Relaxed structures: MgZnAl4O8

One point defect at a time was put into MgZnAl4O8: Mg vacancy; Al vacancy (4-fold site); Zn vacancy. The perfect cell has 56 atoms. Its lattice was held, and the atoms relaxed.

A neutral Mg vacancy in MgZnAl4O8 (R3m), 56-atom cell, spin-polarized, relaxed in r2SCAN (VASP):
{"group": "R3m", "cell": {"a": 11.404, "c": 14.143}, "sites": [["Al", "3a", 0, 0, 0.6193], ["Al", "9b", 0.0792, 0.1584, 0.1676], ["Al", "9b", 0.1685, 0.3369, 0.9558], ["Al", "9b", 0.1713, 0.0857, 0.8335], ["Al", "18c", 0.0027, 0.2515, 0.4993], ["Mg", "9b", 0.0005, 0.5003, 0.377], ["O", "3a", 0, 0, 0.2352], ["O", "3a", 0, 0, 0.7537], ["O", "9b", 0.0001, 0.5001, 0.7552], ["O", "9b", 0.0817, 0.1635, 0.9067], ["O", "9b", 0.0909, 0.1819, 0.4287], ["O", "9b", 0.1562, 0.0781, 0.0939], ["O", "9b", 0.1668, 0.3335, 0.5732], ["O", "9b", 0.1728, 0.0864, 0.575], ["O", "18c", 0.0055, 0.2539, 0.2409], ["O", "18c", 0.0897, 0.4094, 0.4279], ["Zn", "3a", 0, 0, 0.002], ["Zn", "9b", 0.0048, 0.5024, 0.0013]]}

A neutral Mg vacancy in MgZnAl4O8 (R3m), 56-atom cell, spin-polarized, relaxed in PBEsol (VASP):
{"group": "R3m", "cell": {"a": 11.446, "c": 14.159}, "sites": [["Al", "3a", 0, 0, 0.6194], ["Al", "9b", 0.0793, 0.1585, 0.1678], ["Al", "9b", 0.1685, 0.3371, 0.9558], ["Al", "9b", 0.1712, 0.0856, 0.8334], ["Al", "18c", 0.0031, 0.2513, 0.499], ["Mg", "9b", 0.0004, 0.5002, 0.3768], ["O", "3a", 0, 0, 0.2356], ["O", "3a", 0, 0, 0.7539], ["O", "9b", 0.0004, 0.5002, 0.7552], ["O", "9b", 0.0816, 0.1631, 0.907], ["O", "9b", 0.091, 0.1821, 0.4285], ["O", "9b", 0.1558, 0.0779, 0.0935], ["O", "9b", 0.167, 0.3339, 0.5733], ["O", "9b", 0.1734, 0.0867, 0.5754], ["O", "18c", 0.0057, 0.254, 0.2408], ["O", "18c", 0.0898, 0.41, 0.4278], ["Zn", "3a", 0, 0, 0.0017], ["Zn", "9b", 0.0049, 0.5025, 0.0018]]}

A neutral Al vacancy (4-fold site) in MgZnAl4O8 (R3m), 56-atom cell, spin-polarized, relaxed in r2SCAN (VASP):
{"group": "R3m", "cell": {"a": 11.404, "c": 14.143}, "sites": [["Al", "9b", 0.0815, 0.163, 0.1654], ["Al", "9b", 0.1661, 0.0831, 0.8326], ["Al", "9b", 0.1671, 0.3341, 0.956], ["Al", "18c", 0.0034, 0.2528, 0.5002], ["Mg", "3a", 0, 0, 0.3782], ["Mg", "9b", 0.0049, 0.5024, 0.3743], ["O", "3a", 0, 0, 0.2389], ["O", "3a", 0, 0, 0.7769], ["O", "9b", 0.0046, 0.5023, 0.7518], ["O", "9b", 0.0824, 0.1648, 0.9131], ["O", "9b", 0.091, 0.182, 0.4263], ["O", "9b", 0.1553, 0.0776, 0.0945], ["O", "9b", 0.1677, 0.3353, 0.5714], ["O", "9b", 0.1941, 0.0971, 0.5685], ["O", "18c", 0.0036, 0.2489, 0.2411], ["O", "18c", 0.0888, 0.4097, 0.4287], ["Zn", "3a", 0, 0, 0.0015], ["Zn", "9b", 0.1684, 0.3367, 0.3342]]}

A neutral Al vacancy (4-fold site) in MgZnAl4O8 (R3m), 56-atom cell, spin-polarized, relaxed in PBEsol (VASP):
{"group": "R3m", "cell": {"a": 11.446, "c": 14.159}, "sites": [["Al", "9b", 0.0815, 0.163, 0.1651], ["Al", "9b", 0.1663, 0.0832, 0.8327], ["Al", "9b", 0.1671, 0.3341, 0.9561], ["Al", "18c", 0.0031, 0.2525, 0.5006], ["Mg", "3a", 0, 0, 0.3779], ["Mg", "9b", 0.005, 0.5025, 0.3745], ["O", "3a", 0, 0, 0.2387], ["O", "3a", 0, 0, 0.7767], ["O", "9b", 0.0047, 0.5024, 0.7519], ["O", "9b", 0.0824, 0.1647, 0.913], ["O", "9b", 0.0911, 0.1821, 0.426], ["O", "9b", 0.1551, 0.0776, 0.094], ["O", "9b", 0.1677, 0.3353, 0.5716], ["O", "9b", 0.1946, 0.0973, 0.5691], ["O", "18c", 0.0034, 0.2484, 0.241], ["O", "18c", 0.0886, 0.4093, 0.4287], ["Zn", "3a", 0, 0, 0.001], ["Zn", "9b", 0.168, 0.3361, 0.334]]}

A neutral Zn vacancy in MgZnAl4O8 (R3m), 56-atom cell, spin-polarized, relaxed in r2SCAN (VASP):
{"group": "R3m", "cell": {"a": 11.404, "c": 14.143}, "sites": [["Al", "3a", 0, 0, 0.6221], ["Al", "9b", 0.0022, 0.5011, 0.6199], ["Al", "9b", 0.0805, 0.161, 0.1624], ["Al", "9b", 0.1673, 0.0836, 0.8387], ["Al", "18c", 0.0041, 0.2513, 0.4992], ["Mg", "3a", 0, 0, 0.3755], ["Mg", "9b", 0.0009, 0.5004, 0.3768], ["O", "3a", 0, 0, 0.2387], ["O", "3a", 0, 0, 0.7541], ["O", "9b", 0.0019, 0.5009, 0.2398], ["O", "9b", 0.083, 0.166, 0.9044], ["O", "9b", 0.089, 0.1779, 0.4285], ["O", "9b", 0.158, 0.079, 0.0982], ["O", "9b", 0.1671, 0.3342, 0.0873], ["O", "9b", 0.1714, 0.0857, 0.5744], ["O", "18c", 0.0065, 0.2533, 0.241], ["O", "18c", 0.0903, 0.4096, 0.4283], ["Zn", "9b", 0.1668, 0.3335, 0.3353]]}

A neutral Zn vacancy in MgZnAl4O8 (R3m), 56-atom cell, spin-polarized, relaxed in PBEsol (VASP):
{"group": "R3m", "cell": {"a": 11.446, "c": 14.159}, "sites": [["Al", "3a", 0, 0, 0.6224], ["Al", "9b", 0.0018, 0.5009, 0.6198], ["Al", "9b", 0.0802, 0.1604, 0.1616], ["Al", "9b", 0.1675, 0.0838, 0.8387], ["Al", "18c", 0.004, 0.2514, 0.4993], ["Mg", "3a", 0, 0, 0.3752], ["Mg", "9b", 0.0008, 0.5004, 0.3772], ["O", "3a", 0, 0, 0.2387], ["O", "3a", 0, 0, 0.7544], ["O", "9b", 0.0021, 0.501, 0.24], ["O", "9b", 0.083, 0.1661, 0.9042], ["O", "9b", 0.089, 0.1779, 0.4284], ["O", "9b", 0.1587, 0.0794, 0.0981], ["O", "9b", 0.1673, 0.3346, 0.0874], ["O", "9b", 0.1715, 0.0857, 0.5745], ["O", "18c", 0.007, 0.2539, 0.2413], ["O", "18c", 0.0906, 0.4095, 0.4281], ["Zn", "9b", 0.0001, 0.5, 0.0018]]}
